Relaxed structures: YScRuAg

In YScRuAg, every Sc atom was replaced by Ti or Hf. Each began in the structure of YScRuAg, and the atoms and the lattice relaxed within its symmetry.

YScRuAg (P4mm), relaxed in vdW-DF2 (VASP):
{"group": "P4mm", "cell": {"a": 3.412, "c": 7.404}, "sites": [["Ag", "1b", 0.5, 0.5, 0.6995], ["Ru", "1b", 0.5, 0.5, 0.2413], ["Sc", "1a", 0, 0, 0.4416], ["Y", "1a", 0, 0, 0.9994]]}

YScRuAg (P4mm), relaxed in LDA (Quantum ESPRESSO):
{"group": "P4mm", "cell": {"a": 3.268, "c": 6.958}, "sites": [["Ag", "1b", 0.5, 0.5, 0.697], ["Ru", "1b", 0.5, 0.5, 0.2426], ["Sc", "1a", 0, 0, 0.4479], ["Y", "1a", 0, 0, 0.9943]]}

YScRuAg (P4mm), relaxed in r2SCAN+SOC (our DFT code):
{"group": "P4mm", "cell": {"a": 3.34, "c": 7.131}, "sites": [["Ag", "1b", 0.5, 0.5, 0.6971], ["Ru", "1b", 0.5, 0.5, 0.2425], ["Sc", "1a", 0, 0, 0.4453], ["Y", "1a", 0, 0, 0.997]]}

YScRuAg (P4mm), relaxed in HSE06 (our DFT code):
{"group": "P4mm", "cell": {"a": 3.324, "c": 7.299}, "sites": [["Ag", "1b", 0.5, 0.5, 0.6973], ["Ru", "1b", 0.5, 0.5, 0.2418], ["Sc", "1a", 0, 0, 0.4389], ["Y", "1a", 0, 0, 0.0039]]}

YTiRuAg (P4mm), relaxed in PBEsol (our DFT code):
{"group": "P4mm", "cell": {"a": 3.176, "c": 7.177}, "sites": [["Ag", "1b", 0.5, 0.5, 0.6833], ["Ru", "1b", 0.5, 0.5, 0.2645], ["Ti", "1a", 0, 0, 0.4435], ["Y", "1a", 0, 0, 0.9905]]}

YTiRuAg (P4mm), relaxed in vdW-DF2 (VASP):
{"group": "P4mm", "cell": {"a": 3.298, "c": 7.429}, "sites": [["Ag", "1b", 0.5, 0.5, 0.6874], ["Ru", "1b", 0.5, 0.5, 0.2631], ["Ti", "1a", 0, 0, 0.4392], ["Y", "1a", 0, 0, 0.9921]]}

YTiRuAg (P4mm), relaxed in LDA (Quantum ESPRESSO):
{"group": "P4mm", "cell": {"a": 3.142, "c": 7.102}, "sites": [["Ag", "1b", 0.5, 0.5, 0.6835], ["Ru", "1b", 0.5, 0.5, 0.2646], ["Ti", "1a", 0, 0, 0.4442], ["Y", "1a", 0, 0, 0.9895]]}

YTiRuAg (P4mm), relaxed in r2SCAN+SOC (our DFT code):
{"group": "P4mm", "cell": {"a": 3.206, "c": 7.256}, "sites": [["Ag", "1b", 0.5, 0.5, 0.6824], ["Ru", "1b", 0.5, 0.5, 0.2658], ["Ti", "1a", 0, 0, 0.4428], ["Y", "1a", 0, 0, 0.9909]]}

YTiRuAg (P4mm), relaxed in HSE06 (our DFT code):
{"group": "P4mm", "cell": {"a": 3.174, "c": 7.458}, "sites": [["Ag", "1b", 0.5, 0.5, 0.6806], ["Ru", "1b", 0.5, 0.5, 0.2675], ["Ti", "1a", 0, 0, 0.437], ["Y", "1a", 0, 0, 0.9967]]}

YHfRuAg (P4mm), relaxed in PBEsol (our DFT code):
{"group": "P4mm", "cell": {"a": 3.285, "c": 7.215}, "sites": [["Ag", "1b", 0.5, 0.5, 0.695], ["Hf", "1a", 0, 0, 0.4469], ["Ru", "1b", 0.5, 0.5, 0.251], ["Y", "1a", 0, 0, 0.9889]]}

YHfRuAg (P4mm), relaxed in vdW-DF2 (VASP):
{"group": "P4mm", "cell": {"a": 3.397, "c": 7.49}, "sites": [["Ag", "1b", 0.5, 0.5, 0.6988], ["Hf", "1a", 0, 0, 0.443], ["Ru", "1b", 0.5, 0.5, 0.2501], ["Y", "1a", 0, 0, 0.9899]]}

YHfRuAg (P4mm), relaxed in LDA (Quantum ESPRESSO):
{"group": "P4mm", "cell": {"a": 3.25, "c": 7.136}, "sites": [["Ag", "1b", 0.5, 0.5, 0.6949], ["Hf", "1a", 0, 0, 0.4475], ["Ru", "1b", 0.5, 0.5, 0.2512], ["Y", "1a", 0, 0, 0.9882]]}

YHfRuAg (P4mm), relaxed in r2SCAN+SOC (our DFT code):
{"group": "P4mm", "cell": {"a": 3.316, "c": 7.28}, "sites": [["Ag", "1b", 0.5, 0.5, 0.6933], ["Hf", "1a", 0, 0, 0.4468], ["Ru", "1b", 0.5, 0.5, 0.2528], ["Y", "1a", 0, 0, 0.989]]}

YHfRuAg (P4mm), relaxed in HSE06 (our DFT code):
{"group": "P4mm", "cell": {"a": 3.314, "c": 7.35}, "sites": [["Ag", "1b", 0.5, 0.5, 0.6941], ["Hf", "1a", 0, 0, 0.4444], ["Ru", "1b", 0.5, 0.5, 0.2513], ["Y", "1a", 0, 0, 0.992]]}

YTiRuAg (P4mm), held on the lattice of YScRuAg, relaxed in r2SCAN (our DFT code):
{"group": "P4mm", "cell": {"a": 3.339, "c": 7.135}, "sites": [["Ag", "1b", 0.5, 0.5, 0.6815], ["Ru", "1b", 0.5, 0.5, 0.2665], ["Ti", "1a", 0, 0, 0.4433], ["Y", "1a", 0, 0, 0.9905]]}

YTiRuAg (P4mm), held on the lattice of YScRuAg, relaxed in PBEsol (our DFT code):
{"group": "P4mm", "cell": {"a": 3.303, "c": 7.06}, "sites": [["Ag", "1b", 0.5, 0.5, 0.6822], ["Ru", "1b", 0.5, 0.5, 0.2654], ["Ti", "1a", 0, 0, 0.444], ["Y", "1a", 0, 0, 0.9903]]}

YTiRuAg (P4mm), held on the lattice of YScRuAg, relaxed in vdW-DF2 (VASP):
{"group": "P4mm", "cell": {"a": 3.412, "c": 7.403}, "sites": [["Ag", "1b", 0.5, 0.5, 0.6867], ["Ru", "1b", 0.5, 0.5, 0.2642], ["Ti", "1a", 0, 0, 0.4375], ["Y", "1a", 0, 0, 0.9934]]}

YTiRuAg (P4mm), held on the lattice of YScRuAg, relaxed in LDA (Quantum ESPRESSO):
{"group": "P4mm", "cell": {"a": 3.268, "c": 6.958}, "sites": [["Ag", "1b", 0.5, 0.5, 0.6826], ["Ru", "1b", 0.5, 0.5, 0.2652], ["Ti", "1a", 0, 0, 0.445], ["Y", "1a", 0, 0, 0.9889]]}

YTiRuAg (P4mm), held on the lattice of YScRuAg, relaxed in r2SCAN+SOC (our DFT code):
{"group": "P4mm", "cell": {"a": 3.34, "c": 7.131}, "sites": [["Ag", "1b", 0.5, 0.5, 0.6814], ["Ru", "1b", 0.5, 0.5, 0.2665], ["Ti", "1a", 0, 0, 0.4436], ["Y", "1a", 0, 0, 0.9903]]}

YTiRuAg (P4mm), held on the lattice of YScRuAg, relaxed in HSE06 (our DFT code):
{"group": "P4mm", "cell": {"a": 3.325, "c": 7.295}, "sites": [["Ag", "1b", 0.5, 0.5, 0.6784], ["Ru", "1b", 0.5, 0.5, 0.2679], ["Ti", "1a", 0, 0, 0.439], ["Y", "1a", 0, 0, 0.9965]]}
